Relaxed structures: Rh5B4

Biaxial strain was applied to Rh5B4 in the (10-10) plane. Positive strain is tensile. The atoms and the rest of the lattice relaxed, so that the only stress is the imposed one.

Rh5B4 (P63/mmc), relaxed in PBEsol (Quantum ESPRESSO):
{"group": "P6_3/mmc", "cell": {"a": 3.314, "c": 20.089}, "sites": [["B", "4f", "1/3", "2/3", 0.5861], ["B", "4f", "1/3", "2/3", 0.6964], ["Rh", "2c", "1/3", "2/3", 0.25], ["Rh", "4e", 0, 0, 0.1473], ["Rh", "4f", "1/3", "2/3", 0.0471]]}

Rh5B4 (P63/mmc), -1.2% biaxial strain in the (10-10) plane, relaxed in PBEsol (Quantum ESPRESSO):
{"group": "Cmcm", "cell": {"a": 3.274, "b": 5.824, "c": 19.849}, "sites": [["B", "8f", 0, 0.3294, 0.1963], ["B", "8f", 0, 0.3328, 0.0858], ["Rh", "4c", 0, 0.3362, 0.75], ["Rh", "8f", 0, 0.0037, 0.6472], ["Rh", "8f", 0, 0.3356, 0.5469]]}

Rh5B4 (P63/mmc), +1.2% biaxial strain in the (10-10) plane, relaxed in PBEsol (Quantum ESPRESSO):
{"group": "Cmcm", "cell": {"a": 3.353, "b": 5.66, "c": 20.332}, "sites": [["B", "8f", 0, 0.3338, 0.0861], ["B", "8f", 0, 0.3369, 0.1964], ["Rh", "4c", 0, 0.3305, 0.75], ["Rh", "8f", 0, 0.0032, 0.1474], ["Rh", "8f", 0, 0.3311, 0.5472]]}

Rh5B4 (P63/mmc), +2.4% biaxial strain in the (10-10) plane, relaxed in PBEsol (Quantum ESPRESSO):
{"group": "Cmcm", "cell": {"a": 3.393, "b": 5.586, "c": 20.573}, "sites": [["B", "8f", 0, 0.334, 0.0861], ["B", "8f", 0, 0.3403, 0.1964], ["Rh", "4c", 0, 0.3278, 0.75], ["Rh", "8f", 0, 0.0059, 0.1474], ["Rh", "8f", 0, 0.329, 0.5473]]}

Rh5B4 (P63/mmc), +2.4% biaxial strain in the (10-10) plane, relaxed in r2SCAN (VASP):
{"group": "Cmcm", "cell": {"a": 3.409, "b": 5.618, "c": 20.761}, "sites": [["B", "8f", 0, 0.3341, 0.086], ["B", "8f", 0, 0.3406, 0.1964], ["Rh", "4c", 0, 0.328, 0.75], ["Rh", "8f", 0, 0.0069, 0.1477], ["Rh", "8f", 0, 0.3292, 0.5476]]}

Rh5B4 (P63/mmc), +2.4% biaxial strain in the (10-10) plane, other dimensions held, relaxed in PBEsol (Quantum ESPRESSO):
{"group": "Cmcm", "cell": {"a": 3.393, "b": 5.739, "c": 20.573}, "sites": [["B", "8f", 0, 0.3337, 0.0859], ["B", "8f", 0, 0.337, 0.1964], ["Rh", "4c", 0, 0.3309, 0.75], ["Rh", "8f", 0, 0.0036, 0.1478], ["Rh", "8f", 0, 0.3314, 0.5478]]}
